Relaxed structures: Cd2Sn2GeO8

In Cd2Sn2GeO8, one Sn atom in 4 was replaced by V, Cr or Sb. All runs used one cell of 26 atoms, in which the atoms and the lattice relaxed.

Cd2Sn2GeO8 (P-1), relaxed in r2SCAN (VASP):
{"group": "P-1", "cell": {"a": 3.148, "b": 7.156, "c": 8.292, "alpha": 92.07, "beta": 100.94, "gamma": 102.7}, "sites": [["Cd", "2i", 0.1814, 0.6291, 0.734], ["Ge", "1a", 0, 0, 0], ["O", "2i", 0.0662, 0.9177, 0.2145], ["O", "2i", 0.1945, 0.8524, 0.5366], ["O", "2i", 0.3893, 0.8359, 0.9426], ["O", "2i", 0.445, 0.5722, 0.3176], ["Sn", "2i", 0.3941, 0.1488, 0.6395]]}

Cd2Sn2GeO8 (started in P-1), relaxed in PBEsol (VASP) (doubtful: it relaxed to a cell whose proportions differ from the given one's by over 8%):
{"group": "C2/m", "cell": {"a": 13.929, "b": 3.157, "c": 10.256, "beta": 127.62}, "sites": [["Cd", "4i", 0.0513, 0.5, 0.7327], ["Ge", "2a", 0, 0, 0], ["O", "4i", 0.0532, 0.5, 0.9417], ["O", "4i", 0.1255, 0, 0.6817], ["O", "4i", 0.1492, 0, 0.2142], ["O", "4i", 0.1574, 0.5, 0.4632], ["Sn", "4i", 0.2449, 0, 0.6396]]}

V substituting for Sn in Cd2Sn2GeO8 (P-1), 1 in 4, spin-polarized, relaxed in r2SCAN (VASP):
26
Lattice="0.0014 -6.1952 0.0008 7.0583 -1.5502 0.0912 0.9108 1.5477 7.961" pbc="T T T"
O 6.035 -6.204 0.584
O 6.063 -3.095 0.656
O 0.949 -3.106 1.62
O 0.98 0.008 1.588
Cd 4.682 -6.207 2.218
Cd 4.674 -3.085 2.259
Sn 1.332 -4.654 2.877
O 3.329 -4.655 2.875
Sn 1.317 -1.541 2.864
O 3.32 -1.539 2.938
O 6.403 -6.224 3.796
O 6.398 -3.073 3.805
O 1.434 -3.094 4.287
O 1.378 -0.005 4.276
Sn 6.536 -4.653 5.235
V 6.513 -1.552 5.219
O 4.844 -1.533 5.528
Cd 3.209 -0.01 5.515
Cd 3.263 -3.081 5.555
O 4.65 -4.663 5.753
O 7.12 -6.289 6.33
O 7.091 -3.011 6.336
O 1.986 -3.08 7.309
O 2.042 -0.021 7.364
Ge 0.965 -4.665 7.886
Ge 0.958 -1.535 7.888

V substituting for Sn in Cd2Sn2GeO8 (P-1), 1 in 4, spin-polarized, relaxed in PBEsol (VASP) (doubtful: it relaxed to a cell whose proportions differ from the given one's by over 8%):
26
Lattice="0.0004 -6.1876 0.0007 7.0853 -1.5472 0.1609 0.9936 1.5461 7.9252" pbc="T T T"
O 6.093 -6.196 0.68
O 6.136 -3.089 0.768
O 1.094 0.01 1.54
O 1.057 -3.105 1.574
Cd 4.731 -6.202 2.292
Cd 4.718 -3.08 2.328
Sn 1.344 -1.539 2.847
Sn 1.365 -4.65 2.863
O 3.385 -4.651 2.99
O 3.366 -1.537 3.045
O 6.45 -6.229 3.845
O 6.443 -3.052 3.856
O 1.444 -3.09 4.272
O 1.391 -0.005 4.264
Sn 6.574 -4.646 5.289
V 6.571 -1.548 5.276
Cd 3.326 -3.078 5.443
Cd 3.276 -0.007 5.411
O 4.905 -1.53 5.563
O 4.686 -4.656 5.82
O 7.159 -6.298 6.382
O 7.13 -2.987 6.388
O 2.051 -3.076 7.213
O 2.118 -0.021 7.276
Ge 1.069 -4.659 7.833
Ge 1.058 -1.533 7.835

Cr substituting for Sn in Cd2Sn2GeO8 (P-1), 1 in 4, spin-polarized, relaxed in r2SCAN (VASP):
26
Lattice="0.0003 -6.1885 0.0013 7.0534 -1.5473 0.0977 0.9179 1.5455 7.9425" pbc="T T T"
O 6.028 -6.197 0.588
O 6.07 -3.09 0.683
O 0.955 -3.111 1.609
O 0.991 0.015 1.58
Cd 4.679 -6.201 2.222
Cd 4.666 -3.084 2.271
O 3.331 -4.655 2.917
Sn 1.334 -4.647 2.88
Sn 1.307 -1.543 2.851
O 3.305 -1.535 2.914
O 6.401 -6.224 3.8
O 6.393 -3.058 3.808
O 1.424 -3.087 4.285
O 1.37 -0.01 4.275
Cr 6.567 -1.546 5.175
Sn 6.529 -4.645 5.252
Cd 3.286 -3.069 5.534
O 4.847 -1.532 5.451
Cd 3.235 -0.017 5.5
O 4.657 -4.658 5.788
O 7.101 -6.296 6.328
O 7.068 -2.991 6.337
O 1.975 -3.078 7.27
O 2.046 -0.022 7.34
Ge 0.97 -4.663 7.865
Ge 0.96 -1.531 7.863

Cr substituting for Sn in Cd2Sn2GeO8 (P-1), 1 in 4, spin-polarized, relaxed in PBEsol (VASP) (doubtful: it relaxed to a cell whose proportions differ from the given one's by over 8%):
26
Lattice="0.0009 -6.1813 0.0013 7.0706 -1.5461 0.1624 0.9933 1.5436 7.9082" pbc="T T T"
O 6.074 -6.189 0.672
O 6.136 -3.087 0.791
O 1.095 0.02 1.536
O 1.059 -3.113 1.566
Cd 4.721 -6.193 2.287
Cd 4.701 -3.077 2.336
Sn 1.327 -1.541 2.831
Sn 1.364 -4.642 2.869
O 3.382 -4.651 3.026
O 3.343 -1.529 3
O 6.437 -6.229 3.849
O 6.425 -3.043 3.858
O 1.437 -3.08 4.273
O 1.373 -0.012 4.266
Cr 6.604 -1.545 5.227
Sn 6.561 -4.64 5.309
Cd 3.343 -3.074 5.429
Cd 3.296 -0.014 5.399
O 4.907 -1.533 5.467
O 4.688 -4.655 5.87
O 7.128 -6.312 6.377
O 7.094 -2.965 6.386
O 2.032 -3.075 7.176
O 2.119 -0.022 7.257
Ge 1.068 -4.659 7.813
Ge 1.053 -1.529 7.812

Sb substituting for Sn in Cd2Sn2GeO8 (P-1), 1 in 4, relaxed in r2SCAN (VASP):
26
Lattice="-0.0007 -6.278 -0.0013 7.1969 -1.5687 0.1395 0.9831 1.5713 8.0194" pbc="T T T"
O 6.206 -6.282 0.696
O 6.225 -3.135 0.733
O 1.017 -3.142 1.62
O 1.042 0.003 1.619
Cd 4.75 -6.285 2.247
Cd 4.751 -3.132 2.263
Sn 1.424 -4.705 2.864
O 3.411 -4.711 2.904
Sn 1.42 -1.572 2.861
O 3.41 -1.566 2.962
O 6.562 -6.332 3.857
O 6.566 -3.081 3.859
O 1.435 -3.139 4.296
O 1.446 0.002 4.332
Sn 6.683 -4.706 5.3
Sb 6.717 -1.567 5.268
Cd 3.342 -3.122 5.58
Cd 3.365 -0.01 5.625
O 4.785 -4.697 5.715
O 4.872 -1.574 5.725
O 7.246 -6.322 6.458
O 7.245 -3.091 6.459
O 2.036 -3.131 7.344
O 2.065 -0.004 7.38
Ge 1.049 -4.714 7.98
Ge 1.047 -1.562 7.977

Sb substituting for Sn in Cd2Sn2GeO8 (P-1), 1 in 4, relaxed in PBEsol (VASP) (doubtful: it relaxed to a cell whose proportions differ from the given one's by over 8%):
26
Lattice="-0.0012 -6.2873 -0.0016 7.1934 -1.5705 0.1959 1.046 1.5741 8.01" pbc="T T T"
O 6.233 -6.29 0.784
O 6.252 -3.139 0.817
O 1.099 -3.146 1.587
O 1.121 0.002 1.588
Cd 4.774 -6.296 2.313
Cd 4.774 -3.135 2.324
Sn 1.448 -4.713 2.853
Sn 1.444 -1.575 2.854
O 3.448 -4.718 2.971
O 3.446 -1.569 3.044
O 6.575 -6.339 3.898
O 6.58 -3.086 3.9
O 1.455 -3.145 4.289
O 1.47 0.003 4.325
Sb 6.73 -1.568 5.326
Sn 6.697 -4.712 5.352
Cd 3.374 -3.126 5.52
Cd 3.399 -0.009 5.562
O 4.793 -4.702 5.762
O 4.875 -1.577 5.801
O 7.253 -6.324 6.525
O 7.253 -3.1 6.525
O 2.089 -3.135 7.299
O 2.116 -0.003 7.331
Ge 1.126 -4.719 7.96
Ge 1.124 -1.564 7.958
